Relaxed structures: Cd2Mg2S3Se

In Cd2Mg2S3Se, every Cd atom was replaced by Sn, Hg or Pb. Each began in the structure of Cd2Mg2S3Se, and the atoms and the lattice relaxed within its symmetry.

Cd2Mg2S3Se (Pmm2), relaxed in HSE06 (our DFT code):
{"group": "Pmm2", "cell": {"a": 4.137, "b": 4.145, "c": 11.614}, "sites": [["Cd", "1d", 0.5, 0.5, 0.51], ["Cd", "1d", 0.5, 0.5, 0.9961], ["Mg", "1a", 0, 0, 0.2401], ["Mg", "1a", 0, 0, 0.7532], ["S", "1b", 0, 0.5, 0.8682], ["S", "1c", 0.5, 0, 0.1245], ["S", "1c", 0.5, 0, 0.6384], ["Se", "1b", 0, 0.5, 0.3695]]}

Cd2Mg2S3Se (Pmm2), relaxed in AM05 (VASP):
{"group": "Pmm2", "cell": {"a": 4.134, "b": 4.138, "c": 11.565}, "sites": [["Cd", "1d", 0.5, 0.5, 0.5101], ["Cd", "1d", 0.5, 0.5, 0.996], ["Mg", "1a", 0, 0, 0.24], ["Mg", "1a", 0, 0, 0.7532], ["S", "1b", 0, 0.5, 0.869], ["S", "1c", 0.5, 0, 0.1237], ["S", "1c", 0.5, 0, 0.6377], ["Se", "1b", 0, 0.5, 0.3703]]}

Cd2Mg2S3Se (Pmm2), relaxed in r2SCAN+SOC (our DFT code):
{"group": "Pmm2", "cell": {"a": 4.133, "b": 4.142, "c": 11.597}, "sites": [["Cd", "1d", 0.5, 0.5, 0.51], ["Cd", "1d", 0.5, 0.5, 0.9961], ["Mg", "1a", 0, 0, 0.2402], ["Mg", "1a", 0, 0, 0.7533], ["S", "1b", 0, 0.5, 0.8681], ["S", "1c", 0.5, 0, 0.1246], ["S", "1c", 0.5, 0, 0.6384], ["Se", "1b", 0, 0.5, 0.3693]]}

Cd2Mg2S3Se (Pmm2), relaxed in TM (VASP):
{"group": "Pmm2", "cell": {"a": 4.119, "b": 4.131, "c": 11.524}, "sites": [["Cd", "1d", 0.5, 0.5, 0.5103], ["Cd", "1d", 0.5, 0.5, 0.996], ["Mg", "1a", 0, 0, 0.24], ["Mg", "1a", 0, 0, 0.7533], ["S", "1b", 0, 0.5, 0.867], ["S", "1c", 0.5, 0, 0.1252], ["S", "1c", 0.5, 0, 0.6394], ["Se", "1b", 0, 0.5, 0.3687]]}

Cd2Mg2S3Se (Pmm2), relaxed in HISS+SOC (our DFT code):
{"group": "Pmm2", "cell": {"a": 4.12, "b": 4.127, "c": 11.561}, "sites": [["Cd", "1d", 0.5, 0.5, 0.51], ["Cd", "1d", 0.5, 0.5, 0.9961], ["Mg", "1a", 0, 0, 0.2401], ["Mg", "1a", 0, 0, 0.7532], ["S", "1b", 0, 0.5, 0.8687], ["S", "1c", 0.5, 0, 0.124], ["S", "1c", 0.5, 0, 0.6379], ["Se", "1b", 0, 0.5, 0.37]]}

Cd2Mg2S3Se (Pmm2), relaxed in WC (SIESTA):
{"group": "Pmm2", "cell": {"a": 4.131, "b": 4.131, "c": 11.469}, "sites": [["Cd", "1d", 0.5, 0.5, 0.0041], ["Cd", "1d", 0.5, 0.5, 0.4894], ["Mg", "1a", 0, 0, 0.2467], ["Mg", "1a", 0, 0, 0.7601], ["S", "1b", 0, 0.5, 0.3631], ["S", "1b", 0, 0.5, 0.8775], ["S", "1c", 0.5, 0, 0.1301], ["Se", "1c", 0.5, 0, 0.6289]]}

Sn2Mg2S3Se (Pmm2), unstable to distortion according to a learned potential, relaxed in PBEsol (our DFT code):
{"group": "Pmm2", "cell": {"a": 4.167, "b": 4.328, "c": 12.586}, "sites": [["Mg", "1a", 0, 0, 0.2416], ["Mg", "1a", 0, 0, 0.7539], ["S", "1b", 0, 0.5, 0.8533], ["S", "1c", 0.5, 0, 0.1367], ["S", "1c", 0.5, 0, 0.6498], ["Se", "1b", 0, 0.5, 0.3551], ["Sn", "1d", 0.5, 0.5, 0.5118], ["Sn", "1d", 0.5, 0.5, 0.9979]]}

Sn2Mg2S3Se (Pmm2), unstable to distortion according to a learned potential, relaxed in r2SCAN (our DFT code):
{"group": "Pmm2", "cell": {"a": 4.172, "b": 4.311, "c": 12.808}, "sites": [["Mg", "1a", 0, 0, 0.2418], ["Mg", "1a", 0, 0, 0.7534], ["S", "1b", 0, 0.5, 0.853], ["S", "1c", 0.5, 0, 0.1383], ["S", "1c", 0.5, 0, 0.6507], ["Se", "1b", 0, 0.5, 0.3546], ["Sn", "1d", 0.5, 0.5, 0.5108], ["Sn", "1d", 0.5, 0.5, 0.9975]]}

Sn2Mg2S3Se (Pmm2), unstable to distortion according to a learned potential, relaxed in AM05 (VASP):
{"group": "Pmm2", "cell": {"a": 4.198, "b": 4.346, "c": 12.591}, "sites": [["Mg", "1a", 0, 0, 0.2414], ["Mg", "1a", 0, 0, 0.7536], ["S", "1b", 0, 0.5, 0.8536], ["S", "1c", 0.5, 0, 0.137], ["S", "1c", 0.5, 0, 0.65], ["Se", "1b", 0, 0.5, 0.3552], ["Sn", "1d", 0.5, 0.5, 0.5115], ["Sn", "1d", 0.5, 0.5, 0.9977]]}

Sn2Mg2S3Se (Pmm2), unstable to distortion according to a learned potential, relaxed in r2SCAN+SOC (our DFT code):
{"group": "Pmm2", "cell": {"a": 4.171, "b": 4.312, "c": 12.805}, "sites": [["Mg", "1a", 0, 0, 0.2418], ["Mg", "1a", 0, 0, 0.7534], ["S", "1b", 0, 0.5, 0.853], ["S", "1c", 0.5, 0, 0.1383], ["S", "1c", 0.5, 0, 0.6507], ["Se", "1b", 0, 0.5, 0.3545], ["Sn", "1d", 0.5, 0.5, 0.5108], ["Sn", "1d", 0.5, 0.5, 0.9975]]}

Sn2Mg2S3Se (Pmm2), unstable to distortion according to a learned potential, relaxed in HISS+SOC (our DFT code):
{"group": "Pmm2", "cell": {"a": 4.17, "b": 4.335, "c": 12.681}, "sites": [["Mg", "1a", 0, 0, 0.2416], ["Mg", "1a", 0, 0, 0.7535], ["S", "1b", 0, 0.5, 0.8534], ["S", "1c", 0.5, 0, 0.1376], ["S", "1c", 0.5, 0, 0.6504], ["Se", "1b", 0, 0.5, 0.3549], ["Sn", "1d", 0.5, 0.5, 0.5111], ["Sn", "1d", 0.5, 0.5, 0.9975]]}

Hg2Mg2S3Se (Pmm2), relaxed in PBEsol (our DFT code):
{"group": "Pmm2", "cell": {"a": 4.157, "b": 4.16, "c": 11.427}, "sites": [["Hg", "1d", 0.5, 0.5, 0.5109], ["Hg", "1d", 0.5, 0.5, 0.9957], ["Mg", "1a", 0, 0, 0.2393], ["Mg", "1a", 0, 0, 0.7533], ["S", "1b", 0, 0.5, 0.8675], ["S", "1c", 0.5, 0, 0.1248], ["S", "1c", 0.5, 0, 0.6395], ["Se", "1b", 0, 0.5, 0.3691]]}

Hg2Mg2S3Se (Pmm2), relaxed in r2SCAN (our DFT code):
{"group": "Pmm2", "cell": {"a": 4.167, "b": 4.177, "c": 11.541}, "sites": [["Hg", "1d", 0.5, 0.5, 0.5104], ["Hg", "1d", 0.5, 0.5, 0.9959], ["Mg", "1a", 0, 0, 0.2398], ["Mg", "1a", 0, 0, 0.7532], ["S", "1b", 0, 0.5, 0.8661], ["S", "1c", 0.5, 0, 0.1264], ["S", "1c", 0.5, 0, 0.6406], ["Se", "1b", 0, 0.5, 0.3677]]}

Hg2Mg2S3Se (Pmm2), relaxed in AM05 (VASP):
{"group": "Pmm2", "cell": {"a": 4.169, "b": 4.173, "c": 11.498}, "sites": [["Hg", "1d", 0.5, 0.5, 0.5105], ["Hg", "1d", 0.5, 0.5, 0.9958], ["Mg", "1a", 0, 0, 0.2395], ["Mg", "1a", 0, 0, 0.7532], ["S", "1b", 0, 0.5, 0.8674], ["S", "1c", 0.5, 0, 0.1252], ["S", "1c", 0.5, 0, 0.6396], ["Se", "1b", 0, 0.5, 0.3689]]}

Hg2Mg2S3Se (Pmm2), relaxed in r2SCAN+SOC (our DFT code):
{"group": "Pmm2", "cell": {"a": 4.163, "b": 4.171, "c": 11.502}, "sites": [["Hg", "1d", 0.5, 0.5, 0.5105], ["Hg", "1d", 0.5, 0.5, 0.9958], ["Mg", "1a", 0, 0, 0.2397], ["Mg", "1a", 0, 0, 0.7532], ["S", "1b", 0, 0.5, 0.8667], ["S", "1c", 0.5, 0, 0.1257], ["S", "1c", 0.5, 0, 0.64], ["Se", "1b", 0, 0.5, 0.3682]]}

Hg2Mg2S3Se (Pmm2), relaxed in TM (VASP):
{"group": "Pmm2", "cell": {"a": 4.159, "b": 4.172, "c": 11.447}, "sites": [["Hg", "1d", 0.5, 0.5, 0.5108], ["Hg", "1d", 0.5, 0.5, 0.9957], ["Mg", "1a", 0, 0, 0.2396], ["Mg", "1a", 0, 0, 0.7533], ["S", "1b", 0, 0.5, 0.8649], ["S", "1c", 0.5, 0, 0.127], ["S", "1c", 0.5, 0, 0.6417], ["Se", "1b", 0, 0.5, 0.367]]}

Hg2Mg2S3Se (Pmm2), relaxed in HISS+SOC (our DFT code):
{"group": "Pmm2", "cell": {"a": 4.142, "b": 4.145, "c": 11.458}, "sites": [["Hg", "1d", 0.5, 0.5, 0.5103], ["Hg", "1d", 0.5, 0.5, 0.9958], ["Mg", "1a", 0, 0, 0.2397], ["Mg", "1a", 0, 0, 0.7531], ["S", "1b", 0, 0.5, 0.8682], ["S", "1c", 0.5, 0, 0.1245], ["S", "1c", 0.5, 0, 0.6387], ["Se", "1b", 0, 0.5, 0.3697]]}

Pb2Mg2S3Se (Pmm2), unstable to distortion according to a learned potential, relaxed in PBEsol (our DFT code):
{"group": "Pmm2", "cell": {"a": 4.231, "b": 4.353, "c": 12.637}, "sites": [["Mg", "1a", 0, 0, 0.2417], ["Mg", "1a", 0, 0, 0.7536], ["Pb", "1d", 0.5, 0.5, 0.5108], ["Pb", "1d", 0.5, 0.5, 0.9973], ["S", "1b", 0, 0.5, 0.8508], ["S", "1c", 0.5, 0, 0.1401], ["S", "1c", 0.5, 0, 0.653], ["Se", "1b", 0, 0.5, 0.3527]]}

Pb2Mg2S3Se (Pmm2), unstable to distortion according to a learned potential, relaxed in r2SCAN (our DFT code):
{"group": "Pmm2", "cell": {"a": 4.236, "b": 4.349, "c": 12.825}, "sites": [["Mg", "1a", 0, 0, 0.2419], ["Mg", "1a", 0, 0, 0.7533], ["Pb", "1d", 0.5, 0.5, 0.5102], ["Pb", "1d", 0.5, 0.5, 0.9972], ["S", "1b", 0, 0.5, 0.8505], ["S", "1c", 0.5, 0, 0.1411], ["S", "1c", 0.5, 0, 0.6536], ["Se", "1b", 0, 0.5, 0.3522]]}

Pb2Mg2S3Se (Pmm2), unstable to distortion according to a learned potential, relaxed in AM05 (VASP):
{"group": "Pmm2", "cell": {"a": 4.255, "b": 4.371, "c": 12.658}, "sites": [["Mg", "1a", 0, 0, 0.2416], ["Mg", "1a", 0, 0, 0.7534], ["Pb", "1d", 0.5, 0.5, 0.5106], ["Pb", "1d", 0.5, 0.5, 0.9972], ["S", "1b", 0, 0.5, 0.8511], ["S", "1c", 0.5, 0, 0.1401], ["S", "1c", 0.5, 0, 0.653], ["Se", "1b", 0, 0.5, 0.3529]]}

Pb2Mg2S3Se (Pmm2), unstable to distortion according to a learned potential, relaxed in r2SCAN+SOC (our DFT code):
{"group": "Pmm2", "cell": {"a": 4.231, "b": 4.348, "c": 12.823}, "sites": [["Mg", "1a", 0, 0, 0.2418], ["Mg", "1a", 0, 0, 0.7533], ["Pb", "1d", 0.5, 0.5, 0.5101], ["Pb", "1d", 0.5, 0.5, 0.9972], ["S", "1b", 0, 0.5, 0.8505], ["S", "1c", 0.5, 0, 0.1412], ["S", "1c", 0.5, 0, 0.6537], ["Se", "1b", 0, 0.5, 0.3522]]}

Pb2Mg2S3Se (Pmm2), unstable to distortion according to a learned potential, relaxed in TM (VASP):
{"group": "Pmm2", "cell": {"a": 4.179, "b": 4.299, "c": 12.934}, "sites": [["Mg", "1a", 0, 0, 0.242], ["Mg", "1a", 0, 0, 0.7535], ["Pb", "1d", 0.5, 0.5, 0.5103], ["Pb", "1d", 0.5, 0.5, 0.9973], ["S", "1b", 0, 0.5, 0.8498], ["S", "1c", 0.5, 0, 0.1414], ["S", "1c", 0.5, 0, 0.6538], ["Se", "1b", 0, 0.5, 0.3518]]}

Pb2Mg2S3Se (Pmm2), unstable to distortion according to a learned potential, relaxed in HISS+SOC (our DFT code):
{"group": "Pmm2", "cell": {"a": 4.229, "b": 4.36, "c": 12.704}, "sites": [["Mg", "1a", 0, 0, 0.2416], ["Mg", "1a", 0, 0, 0.7533], ["Pb", "1d", 0.5, 0.5, 0.5104], ["Pb", "1d", 0.5, 0.5, 0.9971], ["S", "1b", 0, 0.5, 0.8512], ["S", "1c", 0.5, 0, 0.1404], ["S", "1c", 0.5, 0, 0.6532], ["Se", "1b", 0, 0.5, 0.3528]]}

Pb2Mg2S3Se (Pmm2), unstable to distortion according to a learned potential, relaxed in WC (SIESTA):
{"group": "Pmm2", "cell": {"a": 4.256, "b": 4.365, "c": 12.666}, "sites": [["Mg", "1a", 0, 0, 0.2415], ["Mg", "1a", 0, 0, 0.7537], ["Pb", "1d", 0.5, 0.5, 0.5109], ["Pb", "1d", 0.5, 0.5, 0.9971], ["S", "1b", 0, 0.5, 0.8513], ["S", "1c", 0.5, 0, 0.1394], ["S", "1c", 0.5, 0, 0.6527], ["Se", "1b", 0, 0.5, 0.3534]]}

Hg2Mg2S3Se (Pmm2), held on the lattice of Cd2Mg2S3Se, relaxed in HSE06 (our DFT code):
{"group": "Pmm2", "cell": {"a": 4.137, "b": 4.145, "c": 11.615}, "sites": [["Hg", "1d", 0.5, 0.5, 0.5101], ["Hg", "1d", 0.5, 0.5, 0.996], ["Mg", "1a", 0, 0, 0.2399], ["Mg", "1a", 0, 0, 0.7531], ["S", "1b", 0, 0.5, 0.8669], ["S", "1c", 0.5, 0, 0.1258], ["S", "1c", 0.5, 0, 0.6397], ["Se", "1b", 0, 0.5, 0.3684]]}

Hg2Mg2S3Se (Pmm2), held on the lattice of Cd2Mg2S3Se, relaxed in PBEsol (our DFT code):
{"group": "Pmm2", "cell": {"a": 4.119, "b": 4.122, "c": 11.504}, "sites": [["Hg", "1d", 0.5, 0.5, 0.5107], ["Hg", "1d", 0.5, 0.5, 0.9958], ["Mg", "1a", 0, 0, 0.2395], ["Mg", "1a", 0, 0, 0.7532], ["S", "1b", 0, 0.5, 0.8675], ["S", "1c", 0.5, 0, 0.1249], ["S", "1c", 0.5, 0, 0.6393], ["Se", "1b", 0, 0.5, 0.369]]}

Hg2Mg2S3Se (Pmm2), held on the lattice of Cd2Mg2S3Se, relaxed in r2SCAN (our DFT code):
{"group": "Pmm2", "cell": {"a": 4.133, "b": 4.142, "c": 11.599}, "sites": [["Hg", "1d", 0.5, 0.5, 0.5103], ["Hg", "1d", 0.5, 0.5, 0.9959], ["Mg", "1a", 0, 0, 0.2399], ["Mg", "1a", 0, 0, 0.7532], ["S", "1b", 0, 0.5, 0.8662], ["S", "1c", 0.5, 0, 0.1264], ["S", "1c", 0.5, 0, 0.6404], ["Se", "1b", 0, 0.5, 0.3677]]}

Hg2Mg2S3Se (Pmm2), held on the lattice of Cd2Mg2S3Se, relaxed in AM05 (VASP):
{"group": "Pmm2", "cell": {"a": 4.134, "b": 4.138, "c": 11.565}, "sites": [["Hg", "1d", 0.5, 0.5, 0.5105], ["Hg", "1d", 0.5, 0.5, 0.9959], ["Mg", "1a", 0, 0, 0.2396], ["Mg", "1a", 0, 0, 0.7532], ["S", "1b", 0, 0.5, 0.8674], ["S", "1c", 0.5, 0, 0.1252], ["S", "1c", 0.5, 0, 0.6394], ["Se", "1b", 0, 0.5, 0.3688]]}

Hg2Mg2S3Se (Pmm2), held on the lattice of Cd2Mg2S3Se, relaxed in r2SCAN+SOC (our DFT code):
{"group": "Pmm2", "cell": {"a": 4.133, "b": 4.142, "c": 11.597}, "sites": [["Hg", "1d", 0.5, 0.5, 0.5104], ["Hg", "1d", 0.5, 0.5, 0.9959], ["Mg", "1a", 0, 0, 0.2399], ["Mg", "1a", 0, 0, 0.7532], ["S", "1b", 0, 0.5, 0.8668], ["S", "1c", 0.5, 0, 0.1258], ["S", "1c", 0.5, 0, 0.6398], ["Se", "1b", 0, 0.5, 0.3683]]}

Hg2Mg2S3Se (Pmm2), held on the lattice of Cd2Mg2S3Se, relaxed in TM (VASP):
{"group": "Pmm2", "cell": {"a": 4.119, "b": 4.131, "c": 11.526}, "sites": [["Hg", "1d", 0.5, 0.5, 0.5106], ["Hg", "1d", 0.5, 0.5, 0.9958], ["Mg", "1a", 0, 0, 0.2397], ["Mg", "1a", 0, 0, 0.7532], ["S", "1b", 0, 0.5, 0.865], ["S", "1c", 0.5, 0, 0.1271], ["S", "1c", 0.5, 0, 0.6415], ["Se", "1b", 0, 0.5, 0.367]]}

Hg2Mg2S3Se (Pmm2), held on the lattice of Cd2Mg2S3Se, relaxed in HISS+SOC (our DFT code):
{"group": "Pmm2", "cell": {"a": 4.12, "b": 4.127, "c": 11.561}, "sites": [["Hg", "1d", 0.5, 0.5, 0.5102], ["Hg", "1d", 0.5, 0.5, 0.9959], ["Mg", "1a", 0, 0, 0.2399], ["Mg", "1a", 0, 0, 0.7531], ["S", "1b", 0, 0.5, 0.8683], ["S", "1c", 0.5, 0, 0.1245], ["S", "1c", 0.5, 0, 0.6384], ["Se", "1b", 0, 0.5, 0.3697]]}
